Mg5La2Y (I4/mmm)

The starting structure is a calculated one from the Alexandria database (agm003479304).

Method
Structure relaxed by r2SCAN in our DFT code. Also run on that structure: the hybrid HSE06 (our DFT code). Relaxed separately: PBEsol (our DFT code) and the machine-learned potential PET-MAD-S 1.6.

Computing times, on virtual CPUs of a shared AMD EPYC server
Method | k-points | One run
r2SCAN (our DFT code) | 7×7×7 | 56 s on 1 CPU
r2SCAN (VASP) | 7×7×7 | not given
PBEsol (our DFT code) | 7×7×7 | 39 s on 1 CPU
MS-PBEl (VASP) | 7×7×7 | not given
r2SCAN+SOC (our DFT code) | 7×7×7 | 28 s on 4 CPUs
HSE06 (our DFT code) | 7×7×7 | 53 s on 8 CPUs
PET-MAD-S 1.6 | n/a | under 1 s on 1 CPU
One run is the wall time to compute the 8-atom cell from scratch, at fixed geometry with those k-points, plus any analysis of its bands, orbitals and charges, which differs between methods.

HSE06 tends to make a metal's bands too wide and its moments too large, so a GGA is often nearer to measurement. The density of states is a broadened average over interpolated bands, and can be 20% or more from the value at the Fermi level itself.

Properties
Formation energy (eV/atom): r2SCAN gives −0.101, PBEsol gives −0.073, PET-MAD-S 1.6 gives −0.094
Volume per atom (Å³): r2SCAN gives 28.02, PBEsol gives 26.92, PET-MAD-S 1.6 gives 28.02
Bulk modulus (GPa): PBEsol gives 38, PET-MAD-S 1.6 gives 31
Density of states at E_F (states/eV per atom): r2SCAN gives 0.82, HSE06 gives 0.70, PBEsol gives 0.95
Shear modulus (GPa): PBEsol gives 16, PET-MAD-S 1.6 gives 17
Debye temperature from elasticity (K): PBEsol gives 228, PET-MAD-S 1.6 gives 236
Highest phonon at Γ (cm⁻¹): PBEsol gives 227, PET-MAD-S 1.6 gives 222

It has no band gap in r2SCAN, and the states at the Fermi level are mainly La d and Y d. It has none in HSE06 either.

Stability
At 0 K, PBEsol finds no imaginary vibration at the zone centre, though PET-MAD-S 1.6 finds a vibration that is very soft or unstable.

Structure
{"space_group": "I4/mmm (No. 139)", "abc_angstrom": [5.224, 5.224, 16.424], "angles": [90, 90, 90], "sites": [["Mg", "2b", 0, 0, 0.5], ["Mg", "8g", 0, 0.5, 0.1111], ["Y", "2a", 0, 0, 0], ["La", "4e", 0, 0, 0.2616]]}